Relaxed structures: Ge7Si5C2

In Ge7Si5C2, every Ge atom was replaced by Sn or Pb. Each began in the structure of Ge7Si5C2, and the atoms and the lattice relaxed within its symmetry.

Ge7Si5C2 (R3m), relaxed in optPBE-vdW (VASP):
{"group": "R3m", "cell": {"a": 3.787, "c": 65.533}, "sites": [["C", "3a", 0, 0, 0.1416], ["C", "3a", 0, 0, 0.2852], ["Ge", "3a", 0, 0, 0.1108], ["Ge", "3a", 0, 0, 0.254], ["Ge", "3a", 0, 0, 0.5369], ["Ge", "3a", 0, 0, 0.6783], ["Ge", "3a", 0, 0, 0.8174], ["Ge", "3a", 0, 0, 0.8554], ["Ge", "3a", 0, 0, 0.9968], ["Si", "3a", 0, 0, 0.3944], ["Si", "3a", 0, 0, 0.4304], ["Si", "3a", 0, 0, 0.5737], ["Si", "3a", 0, 0, 0.7151], ["Si", "3a", 0, 0, 0.9601]]}

Ge7Si5C2 (R3m), relaxed in r2SCAN+SOC (our DFT code):
{"group": "R3m", "cell": {"a": 3.738, "c": 64.738}, "sites": [["C", "3a", 0, 0, 0.7149], ["C", "3a", 0, 0, 0.8581], ["Ge", "3a", 0, 0, 0.0032], ["Ge", "3a", 0, 0, 0.1445], ["Ge", "3a", 0, 0, 0.1823], ["Ge", "3a", 0, 0, 0.322], ["Ge", "3a", 0, 0, 0.4632], ["Ge", "3a", 0, 0, 0.7461], ["Ge", "3a", 0, 0, 0.889], ["Si", "3a", 0, 0, 0.0399], ["Si", "3a", 0, 0, 0.2851], ["Si", "3a", 0, 0, 0.4265], ["Si", "3a", 0, 0, 0.5695], ["Si", "3a", 0, 0, 0.6057]]}

Ge7Si5C2 (R3m), relaxed in HISS (our DFT code):
{"group": "R3m", "cell": {"a": 3.71, "c": 64.414}, "sites": [["C", "3a", 0, 0, 0.142], ["C", "3a", 0, 0, 0.285], ["Ge", "3a", 0, 0, 0.1111], ["Ge", "3a", 0, 0, 0.2539], ["Ge", "3a", 0, 0, 0.5367], ["Ge", "3a", 0, 0, 0.678], ["Ge", "3a", 0, 0, 0.8177], ["Ge", "3a", 0, 0, 0.8554], ["Ge", "3a", 0, 0, 0.9968], ["Si", "3a", 0, 0, 0.3944], ["Si", "3a", 0, 0, 0.4306], ["Si", "3a", 0, 0, 0.5734], ["Si", "3a", 0, 0, 0.7148], ["Si", "3a", 0, 0, 0.9601]]}

Ge7Si5C2 (R3m), relaxed in optB88-vdW (CP2K):
{"group": "R3m", "cell": {"a": 3.79, "c": 65.497}, "sites": [["C", "3a", 0, 0, 0.7148], ["C", "3a", 0, 0, 0.8585], ["Ge", "3a", 0, 0, 0.003], ["Ge", "3a", 0, 0, 0.1445], ["Ge", "3a", 0, 0, 0.1825], ["Ge", "3a", 0, 0, 0.3217], ["Ge", "3a", 0, 0, 0.4631], ["Ge", "3a", 0, 0, 0.7461], ["Ge", "3a", 0, 0, 0.8895], ["Si", "3a", 0, 0, 0.0398], ["Si", "3a", 0, 0, 0.2847], ["Si", "3a", 0, 0, 0.4263], ["Si", "3a", 0, 0, 0.5698], ["Si", "3a", 0, 0, 0.6057]]}

Sn7Si5C2 (R3m), unstable to distortion according to a learned potential, relaxed in r2SCAN (our DFT code):
{"group": "R3m", "cell": {"a": 3.545, "c": 89.822}, "sites": [["C", "3a", 0, 0, 0.7162], ["C", "3a", 0, 0, 0.8663], ["Si", "3a", 0, 0, 0.0431], ["Si", "3a", 0, 0, 0.2762], ["Si", "3a", 0, 0, 0.4246], ["Si", "3a", 0, 0, 0.5729], ["Si", "3a", 0, 0, 0.5987], ["Sn", "3a", 0, 0, 0.0132], ["Sn", "3a", 0, 0, 0.1577], ["Sn", "3a", 0, 0, 0.1902], ["Sn", "3a", 0, 0, 0.3059], ["Sn", "3a", 0, 0, 0.4543], ["Sn", "3a", 0, 0, 0.7408], ["Sn", "3a", 0, 0, 0.89]]}

Sn7Si5C2 (R3m), unstable to distortion according to a learned potential, relaxed in PBEsol (our DFT code):
{"group": "R3m", "cell": {"a": 3.434, "c": 88.469}, "sites": [["C", "3a", 0, 0, 0.1358], ["C", "3a", 0, 0, 0.2856], ["Si", "3a", 0, 0, 0.3994], ["Si", "3a", 0, 0, 0.4259], ["Si", "3a", 0, 0, 0.5739], ["Si", "3a", 0, 0, 0.7202], ["Si", "3a", 0, 0, 0.9583], ["Sn", "3a", 0, 0, 0.1116], ["Sn", "3a", 0, 0, 0.2602], ["Sn", "3a", 0, 0, 0.5429], ["Sn", "3a", 0, 0, 0.6898], ["Sn", "3a", 0, 0, 0.8122], ["Sn", "3a", 0, 0, 0.8454], ["Sn", "3a", 0, 0, 0.9888]]}

Sn7Si5C2 (R3m), unstable to distortion according to a learned potential, relaxed in optPBE-vdW (VASP):
{"group": "R3m", "cell": {"a": 3.582, "c": 90.025}, "sites": [["C", "3a", 0, 0, 0.1342], ["C", "3a", 0, 0, 0.2841], ["Si", "3a", 0, 0, 0.401], ["Si", "3a", 0, 0, 0.4271], ["Si", "3a", 0, 0, 0.5746], ["Si", "3a", 0, 0, 0.7236], ["Si", "3a", 0, 0, 0.9572], ["Sn", "3a", 0, 0, 0.1103], ["Sn", "3a", 0, 0, 0.2591], ["Sn", "3a", 0, 0, 0.5441], ["Sn", "3a", 0, 0, 0.6935], ["Sn", "3a", 0, 0, 0.8104], ["Sn", "3a", 0, 0, 0.8434], ["Sn", "3a", 0, 0, 0.9874]]}

Sn7Si5C2 (R3m), unstable to distortion according to a learned potential, relaxed in r2SCAN+SOC (our DFT code):
{"group": "R3m", "cell": {"a": 3.546, "c": 89.873}, "sites": [["C", "3a", 0, 0, 0.7162], ["C", "3a", 0, 0, 0.8664], ["Si", "3a", 0, 0, 0.0431], ["Si", "3a", 0, 0, 0.2761], ["Si", "3a", 0, 0, 0.4245], ["Si", "3a", 0, 0, 0.5729], ["Si", "3a", 0, 0, 0.5987], ["Sn", "3a", 0, 0, 0.0132], ["Sn", "3a", 0, 0, 0.1578], ["Sn", "3a", 0, 0, 0.1903], ["Sn", "3a", 0, 0, 0.3058], ["Sn", "3a", 0, 0, 0.4542], ["Sn", "3a", 0, 0, 0.7408], ["Sn", "3a", 0, 0, 0.89]]}

Sn7Si5C2 (R3m), unstable to distortion according to a learned potential, relaxed in HSE06 (our DFT code):
{"group": "R3m", "cell": {"a": 3.523, "c": 88.769}, "sites": [["C", "3a", 0, 0, 0.7161], ["C", "3a", 0, 0, 0.8656], ["Si", "3a", 0, 0, 0.043], ["Si", "3a", 0, 0, 0.2765], ["Si", "3a", 0, 0, 0.4255], ["Si", "3a", 0, 0, 0.5727], ["Si", "3a", 0, 0, 0.5989], ["Sn", "3a", 0, 0, 0.0128], ["Sn", "3a", 0, 0, 0.1565], ["Sn", "3a", 0, 0, 0.1894], ["Sn", "3a", 0, 0, 0.3067], ["Sn", "3a", 0, 0, 0.456], ["Sn", "3a", 0, 0, 0.7409], ["Sn", "3a", 0, 0, 0.8894]]}

Sn7Si5C2 (R3m), unstable to distortion according to a learned potential, relaxed in HISS (our DFT code):
{"group": "R3m", "cell": {"a": 3.526, "c": 89.152}, "sites": [["C", "3a", 0, 0, 0.1337], ["C", "3a", 0, 0, 0.2836], ["Si", "3a", 0, 0, 0.4013], ["Si", "3a", 0, 0, 0.4272], ["Si", "3a", 0, 0, 0.5755], ["Si", "3a", 0, 0, 0.7241], ["Si", "3a", 0, 0, 0.9568], ["Sn", "3a", 0, 0, 0.1101], ["Sn", "3a", 0, 0, 0.2592], ["Sn", "3a", 0, 0, 0.5458], ["Sn", "3a", 0, 0, 0.6943], ["Sn", "3a", 0, 0, 0.8096], ["Sn", "3a", 0, 0, 0.8421], ["Sn", "3a", 0, 0, 0.9868]]}

Sn7Si5C2 (R3m), unstable to distortion according to a learned potential, relaxed in optB88-vdW (CP2K):
{"group": "R3m", "cell": {"a": 3.63, "c": 91.012}, "sites": [["C", "3a", 0, 0, 0.133], ["C", "3a", 0, 0, 0.2841], ["Si", "3a", 0, 0, 0.401], ["Si", "3a", 0, 0, 0.4268], ["Si", "3a", 0, 0, 0.5761], ["Si", "3a", 0, 0, 0.7245], ["Si", "3a", 0, 0, 0.9573], ["Sn", "3a", 0, 0, 0.1091], ["Sn", "3a", 0, 0, 0.2594], ["Sn", "3a", 0, 0, 0.5463], ["Sn", "3a", 0, 0, 0.6946], ["Sn", "3a", 0, 0, 0.8089], ["Sn", "3a", 0, 0, 0.8416], ["Sn", "3a", 0, 0, 0.9872]]}
